Relaxed structures: Mn2CoAl

The amount of Zn in Mn2CoAl was varied, by putting it in place of one Al atom in cells of 32 and 16 atoms. In each cell the atoms and the lattice relaxed.

Mn2CoAl (F-43m), spin-polarized, relaxed in optB88-vdW (VASP) (doubtful):
{"group": "F-43m", "cell": {"a": 5.7}, "sites": [["Al", "4d", 0.25, 0.25, 0.75], ["Co", "4b", 0, 0, 0.5], ["Mn", "4a", 0, 0, 0], ["Mn", "4c", 0.25, 0.25, 0.25]]}

Mn2CoAl (F-43m), spin-polarized, relaxed in OFR2 (VASP) (doubtful: the run may have ended in a false, metastable or unconverged electronic or spin state):
{"group": "F-43m", "cell": {"a": 5.853}, "sites": [["Al", "4d", 0.25, 0.25, 0.75], ["Co", "4b", 0, 0, 0.5], ["Mn", "4a", 0, 0, 0], ["Mn", "4c", 0.25, 0.25, 0.25]]}

Zn substituting for Al in Mn2CoAl (F-43m), 12.5% Zn, spin-polarized, relaxed in r2SCAN (our DFT code) (doubtful: the run may have ended in a false, metastable or unconverged electronic or spin state):
{"group": "F-43m", "cell": {"a": 11.791}, "sites": [["Al", "4b", 0, 0, 0.5], ["Al", "24g", 0.0022, 0.25, 0.25], ["Co", "16e", 0.1247, 0.1247, 0.3753], ["Co", "16e", 0.1269, 0.1269, 0.8731], ["Mn", "4c", 0.25, 0.25, 0.25], ["Mn", "4d", 0.25, 0.25, 0.75], ["Mn", "16e", 0.122, 0.122, 0.122], ["Mn", "16e", 0.1267, 0.1267, 0.6267], ["Mn", "24f", 0, 0, 0.2524], ["Zn", "4a", 0, 0, 0]]}

Zn substituting for Al in Mn2CoAl (F-43m), 12.5% Zn, spin-polarized, relaxed in PBEsol (our DFT code) (doubtful):
{"group": "F-43m", "cell": {"a": 11.302}, "sites": [["Al", "4b", 0, 0, 0.5], ["Al", "24g", 0, 0.25, 0.25], ["Co", "16e", 0.1247, 0.1247, 0.3753], ["Co", "16e", 0.1256, 0.1256, 0.8744], ["Mn", "4c", 0.25, 0.25, 0.25], ["Mn", "4d", 0.25, 0.25, 0.75], ["Mn", "16e", 0.1248, 0.1248, 0.1248], ["Mn", "16e", 0.1248, 0.1248, 0.6248], ["Mn", "24f", 0, 0, 0.2496], ["Zn", "4a", 0, 0, 0]]}

Zn substituting for Al in Mn2CoAl (F-43m), 12.5% Zn, spin-polarized, relaxed in r2SCAN+rVV10 (our DFT code) (doubtful: the run may have ended in a false, metastable or unconverged electronic or spin state):
{"group": "F-43m", "cell": {"a": 11.759}, "sites": [["Al", "4b", 0, 0, 0.5], ["Al", "24g", 0.0023, 0.25, 0.25], ["Co", "16e", 0.1246, 0.1246, 0.3754], ["Co", "16e", 0.1268, 0.1268, 0.8732], ["Mn", "4c", 0.25, 0.25, 0.25], ["Mn", "4d", 0.25, 0.25, 0.75], ["Mn", "16e", 0.1219, 0.1219, 0.1219], ["Mn", "16e", 0.1267, 0.1267, 0.6267], ["Mn", "24f", 0, 0, 0.2525], ["Zn", "4a", 0, 0, 0]]}

Zn substituting for Al in Mn2CoAl (F-43m), 25% Zn, spin-polarized, relaxed in r2SCAN (our DFT code) (doubtful: the run may have ended in a false, metastable or unconverged electronic or spin state):
{"group": "P-43m", "cell": {"a": 5.883}, "sites": [["Al", "3c", 0, 0.5, 0.5], ["Co", "4e", 0.2528, 0.2528, 0.2528], ["Mn", "1b", 0.5, 0.5, 0.5], ["Mn", "3d", 0, 0, 0.5], ["Mn", "4e", 0.2472, 0.2472, 0.7528], ["Zn", "1a", 0, 0, 0]]}

Zn substituting for Al in Mn2CoAl (F-43m), 25% Zn, spin-polarized, relaxed in PBEsol (our DFT code) (doubtful):
{"group": "P-43m", "cell": {"a": 5.655}, "sites": [["Al", "3c", 0, 0.5, 0.5], ["Co", "4e", 0.2507, 0.2507, 0.2507], ["Mn", "1b", 0.5, 0.5, 0.5], ["Mn", "3d", 0, 0, 0.5], ["Mn", "4e", 0.2493, 0.2493, 0.7507], ["Zn", "1a", 0, 0, 0]]}

Zn substituting for Al in Mn2CoAl (F-43m), 25% Zn, spin-polarized, relaxed in r2SCAN+rVV10 (our DFT code) (doubtful: the run may have ended in a false, metastable or unconverged electronic or spin state):
{"group": "P-43m", "cell": {"a": 5.866}, "sites": [["Al", "3c", 0, 0.5, 0.5], ["Co", "4e", 0.2527, 0.2527, 0.2527], ["Mn", "1b", 0.5, 0.5, 0.5], ["Mn", "3d", 0, 0, 0.5], ["Mn", "4e", 0.2473, 0.2473, 0.7527], ["Zn", "1a", 0, 0, 0]]}

Zn substituting for Al in Mn2CoAl (F-43m), 25% Zn, spin-polarized, relaxed in OFR2 (VASP) (doubtful: the run may have ended in a false, metastable or unconverged electronic or spin state):
{"group": "P-43m", "cell": {"a": 5.842}, "sites": [["Al", "3c", 0, 0.5, 0.5], ["Co", "4e", 0.2523, 0.2523, 0.2523], ["Mn", "1b", 0.5, 0.5, 0.5], ["Mn", "3d", 0, 0, 0.5], ["Mn", "4e", 0.2476, 0.2476, 0.7524], ["Zn", "1a", 0, 0, 0]]}
